Relaxed structures: CaFCl

One point defect at a time was put into a sheet of CaFCl: F vacancy (site 1 of 3); Ca vacancy (next to 6 Cl). The perfect cell has 36 atoms. Its lattice was held, and the atoms relaxed.

A sheet of CaFCl, relaxed in PBE (GPAW):
36
Lattice="7.9135 0 0 -3.9567 6.8533 0 0 0 23.8876" pbc="T T F"
Cl 0 2.284 6.408
Cl 3.957 2.284 6.408
Cl -1.978 5.711 6.408
Cl 1.978 5.711 6.408
Ca 1.978 1.142 7.897
Ca 5.935 1.142 7.897
Ca 0 4.569 7.897
Ca 3.957 4.569 7.897
F 0 0 8.708
F 3.957 0 8.708
F -1.978 3.427 8.708
F 1.978 3.427 8.708
F 1.978 1.142 10.259
F 5.935 1.142 10.259
F 0 4.569 10.259
F 3.957 4.569 10.259
Ca 0 0 11.051
Ca 3.957 0 11.051
Ca -1.978 3.427 11.051
Ca 1.978 3.427 11.051
F 0 2.284 11.841
F 3.957 2.284 11.841
F -1.978 5.711 11.841
F 1.978 5.711 11.841
Cl 0 0 14.615
Cl 3.957 0 14.615
Cl -1.978 3.427 14.615
Cl 1.978 3.427 14.615
Ca 0 2.284 16.092
Ca 3.957 2.284 16.092
Ca -1.978 5.711 16.092
Ca 1.978 5.711 16.092
Cl 1.978 1.142 17.584
Cl 5.935 1.142 17.584
Cl 0 4.569 17.584
Cl 3.957 4.569 17.584

A neutral F vacancy (site 1 of 3) in a sheet of CaFCl, 36-atom cell, spin-polarized, relaxed in PBE (GPAW):
35
Lattice="7.9135 0 0 -3.9567 6.8533 0 0 0 23.8876" pbc="T T F"
Cl 3.957 2.196 6.602
Cl 0 2.284 6.626
Cl -1.902 5.755 6.602
Cl 1.902 5.755 6.602
Ca 3.957 4.569 7.942
Ca 1.955 1.156 8.146
Ca 5.959 1.156 8.146
Ca 0 4.542 8.146
F 2.031 3.457 8.831
F 5.882 3.457 8.831
F 3.957 6.792 8.831
F 3.957 0 9.082
F 3.957 4.569 10.355
F 1.661 1.325 10.531
F 6.252 1.325 10.531
F 0 4.202 10.531
Ca 2.094 3.493 11.179
Ca 5.819 3.493 11.179
Ca 3.957 6.72 11.179
Ca 3.957 0 11.378
F 3.957 2.243 11.723
F -1.942 5.732 11.723
F 1.942 5.732 11.723
Cl 0 0.028 14.2
Cl -1.954 3.412 14.2
Cl 1.954 3.412 14.2
Cl 3.957 0 14.274
Ca 3.957 2.295 15.831
Ca -1.987 5.706 15.831
Ca 1.987 5.706 15.831
Ca 0 2.284 15.852
Cl 1.984 1.139 17.303
Cl 5.929 1.139 17.303
Cl 0 4.576 17.303
Cl 3.957 4.569 17.304

A neutral Ca vacancy (next to 6 Cl) in a sheet of CaFCl, 36-atom cell, spin-polarized, relaxed in PBE (GPAW):
35
Lattice="7.9135 0 0 -3.9567 6.8533 0 0 0 23.8876" pbc="T T F"
Cl 0.011 2.273 6.501
Cl 3.969 2.28 6.503
Cl -1.972 5.696 6.503
Cl 1.996 5.696 6.506
Ca 1.989 1.131 8.097
Ca 5.949 1.134 8.1
Ca 0.01 4.554 8.1
Ca 3.97 4.556 8.114
F -1.966 3.414 8.817
F 1.989 3.412 8.813
F -3.943 6.844 8.813
F 0.011 6.842 8.789
F 2.007 1.121 10.371
F 5.934 1.124 10.368
F 0.011 4.572 10.368
F 3.968 4.557 10.384
Ca 0.012 6.841 11.229
Ca -1.962 3.412 11.29
Ca 1.989 3.414 11.266
Ca -3.944 6.844 11.266
F 0.011 2.273 11.826
F 3.977 2.272 11.88
F -1.961 5.693 11.88
F 1.982 5.704 11.863
Cl 1.974 3.435 14.334
Cl 0.006 6.845 14.334
Cl 3.943 6.845 14.334
Cl -1.871 3.36 14.563
Ca 2.023 5.681 15.746
Ca 3.914 2.304 15.806
Ca -2.021 5.731 15.806
Cl 1.698 1.299 17.064
Cl 3.947 4.57 17.339
Cl 5.347 0.736 17.691
Cl 0.054 5.274 17.691
